Crystal record: VSnGe (P3212)

VSnGe was modelled from VGe2 (P6222) by replacing 50% of the Ge by Sn in an ordered pattern.

We optimised the atoms and lattice with plane-wave r2SCAN in our DFT code, keeping the symmetry. For comparison we relaxed it with the hybrid HSE06 (our DFT code) and PBEsol (our DFT code).

Computing times, on virtual CPUs of a shared AMD EPYC server
Method | k-points | One run
r2SCAN (our DFT code) | 7×7×5 | 1.9 min on 1 CPU
PBEsol (our DFT code) | 7×7×5 | 80 s on 1 CPU
MGGAC (VASP) | 7×7×5 | not given
r2SCAN+rVV10 (our DFT code) | 7×7×5 | 77 s on 1 CPU
HSE06 (our DFT code) | 7×7×5 | 1.6 min on 12 CPUs
PBEsol+DMFT (w2dynamics) | 8×8×6 | not given
One run is the wall time to compute the 9-atom cell from scratch, at fixed geometry with those k-points, plus any analysis of its bands, orbitals and charges, which differs between methods. DMFT's k-points and times are for primitive cells, which can have fewer atoms, and one run covers its bands and all the iterations of its loop.

r2SCAN tends to overstate a metal's moments. HSE06 tends to make a metal's bands too wide and its moments too large, so a GGA is often nearer to measurement. The density of states is a broadened average over interpolated bands, and can be 20% or more from the value at the Fermi level itself. The spins were started parallel, and another order may lie lower.

Property | Method and value
Formation energy (eV/atom) | r2SCAN gives 0.071, HSE06 gives −0.006, PBEsol gives −0.049
Spin moment per atom (μB) | r2SCAN gives 0.32, HSE06 gives 0.33, PBEsol gives 0.08
Volume per atom (Å³) | r2SCAN gives 17.17, HSE06 gives 17.00, PBEsol gives 16.67
Bulk modulus (GPa) | r2SCAN gives 112, HSE06 gives 119, PBEsol gives 124
Density of states within 0.4 eV of E_F (states/eV per atom) | r2SCAN gives 0.45, HSE06 gives 0.21, PBEsol gives 0.62
Shear modulus (GPa) | r2SCAN gives 73, HSE06 gives 75, PBEsol gives 76

It has no band gap in r2SCAN, and the states at the Fermi level are mainly V d. It has none in HSE06 either. Dynamical mean-field theory (PBEsol+DMFT in w2dynamics; U = 4.9 eV and J = 0.64 eV on V d) describes the paramagnet at 600 K. Such results depend on U and J. The paramagnet is a Fermi liquid. It has a mass enhancement of 1.5 and no large unscreened d moment.

At 0 K, PBEsol finds no imaginary vibration at the zone centre. In r2SCAN it is unstable against its elements.

The crystal is trigonal (P3212). Its primitive cell in POSCAR format:
VSnGe
1.0
5.0432 0 0
-2.5216 4.3676 0
0 0 7.0158
V Sn Ge
3 3 3
Direct
0.5074 0.0147 0
0.5074 0.4926 0.3333
0.9853 0.4926 0.6667
0.1671 0.3342 0
0.6658 0.8329 0.6667
0.1671 0.8329 0.3333
0.8287 0.1713 0.3333
0.8287 0.6574 0
0.3426 0.1713 0.6667